Relaxed structures: Cu2GeSe3

In Cu2GeSe3, one Ge atom in 5 was replaced by B, Sn or Pb. All runs used one cell of 30 atoms, in which the atoms and the lattice relaxed.

Cu2GeSe3 (Imm2), relaxed in r2SCAN+rVV10:
{"group": "Imm2", "cell": {"a": 3.962, "b": 11.676, "c": 5.515}, "sites": [["Cu", "4d", 0, 0.333, 0.0004], ["Ge", "2a", 0, 0, 0.9706], ["Se", "2b", 0, 0.5, 0.7461], ["Se", "4d", 0, 0.1704, 0.7375]]}

B substituting for Ge in Cu2GeSe3 (Imm2), 1 in 5, relaxed in r2SCAN:
30
Lattice="5.8085 5.8034 2.7749 5.8085 -5.8034 2.7749 7.746 0 -5.5527" pbc="T T T"
Se 9.439 0 -4.333
Cu 9.605 -1.894 -2.832
Cu 9.605 1.894 -2.832
Se 11.576 -1.977 -1.493
Se 15.495 -1.99 -1.474
Se 11.576 1.977 -1.493
Se 15.495 1.99 -1.474
Se 7.713 -2.011 -1.398
Se 7.713 2.011 -1.398
Ge 3.784 0 -0.154
Ge 11.637 0 -0.186
Ge 15.596 0 -0.189
Cu 11.651 -3.905 -0.088
Ge 7.709 0 -0.145
Cu 11.651 3.905 -0.088
Cu 7.719 -3.901 0.079
Cu 7.719 3.901 0.079
Se 17.666 0 1.206
Se 9.733 -3.819 1.333
Se 9.733 3.819 1.333
Se 5.755 0 1.405
Se 9.693 0 1.375
Se 13.61 0 1.355
Se 5.823 -4.082 1.497
Se 5.823 4.082 1.497
Cu 5.796 -2.041 2.732
Cu 5.796 2.041 2.732
Cu 9.76 -1.938 2.818
Cu 9.76 1.938 2.818
B 11.621 0 5.389

B substituting for Ge in Cu2GeSe3 (Imm2), 1 in 5, relaxed in PBEsol (doubtful: it relaxed to a cell whose proportions differ from the given one's by over 8%):
30
Lattice="5.7969 5.7671 2.7405 5.7969 -5.7671 2.7405 7.7326 0 -5.4883" pbc="T T T"
Se 6.058 0 -4.28
Se 9.402 0 -4.268
Cu 9.582 -1.878 -2.797
Cu 9.582 1.878 -2.797
Se 11.55 -1.984 -1.499
Se 15.464 -2.002 -1.481
Se 11.55 1.984 -1.499
Se 15.464 2.002 -1.481
Se 7.697 -2.026 -1.395
Se 7.697 2.026 -1.395
Ge 3.774 0 -0.151
Ge 11.616 0 -0.179
Ge 15.57 0 -0.192
Cu 11.633 -3.882 -0.092
Ge 7.692 0 -0.14
Cu 11.633 3.882 -0.092
Cu 7.71 -3.882 0.083
Cu 7.71 3.882 0.083
Se 9.723 -3.773 1.297
Se 9.723 3.773 1.297
Se 5.737 0 1.414
Se 9.673 0 1.383
Se 13.592 0 1.361
Se 5.813 -4.052 1.473
Se 5.813 4.052 1.473
Cu 5.781 -2.022 2.695
Cu 5.781 2.022 2.695
Cu 9.74 -1.924 2.785
Cu 9.74 1.924 2.785
B 11.597 0 5.342

Sn substituting for Ge in Cu2GeSe3 (Imm2), 1 in 5, relaxed in r2SCAN:
30
Lattice="6.0029 5.9014 2.7818 6.0029 -5.9014 2.7818 8.0042 0 -5.5644" pbc="T T T"
Se 10.135 0 -4.127
Cu 10.046 -2.002 -2.762
Cu 14.014 -1.931 -2.769
Cu 14.014 1.931 -2.769
Cu 10.046 2.002 -2.762
Se 8.023 -1.986 -1.491
Se 8.023 1.986 -1.491
Se 12.031 -2.008 -1.433
Se 16.007 -1.996 -1.45
Se 12.031 2.008 -1.433
Se 16.007 1.996 -1.45
Ge 4.03 0 -0.173
Ge 8.021 0 -0.179
Ge 11.997 0 -0.156
Ge 15.971 0 -0.151
Cu 8.002 -3.907 -0.044
Cu 11.988 -3.906 0.042
Cu 8.002 3.907 -0.044
Cu 11.988 3.906 0.042
Se 5.995 -3.771 1.249
Se 5.995 3.771 1.249
Se 9.97 -3.9 1.318
Se 6.024 0 1.342
Se 9.97 3.9 1.318
Se 9.998 0 1.37
Se 13.98 0 1.374
Se 17.892 0 1.443
Cu 9.978 -1.98 2.763
Cu 9.978 1.98 2.763
Sn 12.008 0 5.405

Sn substituting for Ge in Cu2GeSe3 (Imm2), 1 in 5, relaxed in PBEsol (doubtful: it relaxed to a cell whose proportions differ from the given one's by over 8%):
30
Lattice="5.9829 5.8665 2.7534 5.9829 -5.8665 2.7534 7.9761 0 -5.5046" pbc="T T T"
Se 10.097 0 -4.055
Se 5.868 0 -4.049
Cu 10.01 -1.988 -2.731
Cu 13.965 -1.921 -2.734
Cu 13.965 1.921 -2.734
Cu 10.01 1.988 -2.731
Se 7.994 -1.996 -1.49
Se 7.994 1.996 -1.49
Se 11.988 -2.019 -1.434
Se 15.953 -2.006 -1.45
Se 11.988 2.019 -1.434
Se 15.953 2.006 -1.45
Ge 4.015 0 -0.166
Ge 7.994 0 -0.168
Ge 11.957 0 -0.148
Ge 15.918 0 -0.141
Cu 7.974 -3.885 -0.04
Cu 11.948 -3.885 0.045
Cu 7.974 3.885 -0.04
Cu 11.948 3.885 0.045
Se 5.975 -3.726 1.219
Se 5.975 3.726 1.219
Se 9.936 -3.854 1.288
Se 9.936 3.854 1.288
Se 6.002 0 1.355
Se 9.966 0 1.384
Se 13.933 0 1.386
Cu 9.946 -1.967 2.739
Cu 9.946 1.967 2.739
Sn 11.968 0 5.35

Pb substituting for Ge in Cu2GeSe3 (Imm2), 1 in 5, relaxed in r2SCAN:
30
Lattice="6.033 5.9264 2.7841 6.033 -5.9264 2.7841 8.0417 0 -5.5633" pbc="T T T"
Se 10.368 0 -4.055
Cu 10.14 -2.025 -2.76
Cu 10.14 2.025 -2.76
Se 8.076 -1.976 -1.535
Se 8.076 1.976 -1.535
Se 12.119 -2.025 -1.409
Se 16.073 -1.992 -1.436
Se 12.119 2.025 -1.409
Se 16.073 1.992 -1.436
Ge 4.08 0 -0.159
Ge 8.084 0 -0.197
Cu 8.019 -3.888 -0.06
Ge 12.048 0 -0.147
Ge 16.007 0 -0.114
Cu 8.019 3.888 -0.06
Cu 12.017 -3.923 0.058
Cu 12.017 3.923 0.058
Se 6.012 -3.699 1.178
Se 6.012 3.699 1.178
Se 9.987 -3.916 1.327
Se 6.1 0 1.316
Se 9.987 3.916 1.327
Se 10.04 0 1.375
Se 14.007 0 1.391
Se 17.82 0 1.509
Cu 10.017 -1.999 2.777
Cu 6.046 -1.943 2.777
Cu 6.046 1.943 2.777
Cu 10.017 1.999 2.777
Pb 12.081 0 5.457

Pb substituting for Ge in Cu2GeSe3 (Imm2), 1 in 5, relaxed in PBEsol (doubtful: it relaxed to a cell whose proportions differ from the given one's by over 8%):
30
Lattice="6.0002 5.8902 2.7574 6.0002 -5.8902 2.7574 7.9982 0 -5.5104" pbc="T T T"
Se 10.282 0 -3.997
Cu 10.075 -2.009 -2.733
Cu 10.075 2.009 -2.733
Se 8.03 -1.988 -1.529
Se 8.03 1.988 -1.529
Se 12.048 -2.035 -1.415
Se 15.989 -2.004 -1.439
Se 12.048 2.035 -1.415
Se 15.989 2.004 -1.439
Ge 4.051 0 -0.159
Ge 8.037 0 -0.184
Cu 7.982 -3.873 -0.061
Ge 11.983 0 -0.143
Ge 15.927 0 -0.111
Cu 7.982 3.873 -0.061
Cu 11.959 -3.9 0.059
Cu 11.959 3.9 0.059
Se 5.983 -3.655 1.156
Se 5.983 3.655 1.156
Se 9.936 -3.869 1.296
Se 6.054 0 1.335
Se 9.936 3.869 1.296
Se 9.989 0 1.393
Se 13.938 0 1.403
Se 17.751 0 1.518
Cu 9.964 -1.981 2.748
Cu 9.964 1.981 2.748
Cu 6.012 -1.925 2.76
Cu 6.012 1.925 2.76
Pb 12.014 0 5.387

Pb substituting for Ge in Cu2GeSe3 (Imm2), 1 in 5, relaxed in r2SCAN+rVV10:
30
Lattice="5.9998 5.8978 2.768 5.9998 -5.8978 2.768 8.0008 0 -5.5382" pbc="T T T"
Se 10.31 0 -4.036
Cu 10.086 -2.016 -2.751
Cu 10.086 2.016 -2.751
Se 8.035 -1.969 -1.533
Se 8.035 1.969 -1.533
Se 12.055 -2.021 -1.408
Se 15.988 -1.986 -1.437
Se 12.055 2.021 -1.408
Se 15.988 1.986 -1.437
Ge 4.059 0 -0.163
Ge 8.041 0 -0.197
Ge 11.982 0 -0.153
Cu 7.979 -3.871 -0.067
Ge 15.92 0 -0.119
Cu 7.979 3.871 -0.067
Cu 11.954 -3.903 0.058
Cu 11.954 3.903 0.058
Se 5.982 -3.679 1.169
Se 5.982 3.679 1.169
Se 9.932 -3.891 1.315
Se 6.067 0 1.312
Se 9.932 3.891 1.315
Se 9.987 0 1.369
Se 13.93 0 1.383
Se 17.728 0 1.501
Cu 9.962 -1.985 2.761
Cu 6.011 -1.932 2.763
Cu 6.011 1.932 2.763
Cu 9.962 1.985 2.761
Pb 12.014 0 5.424
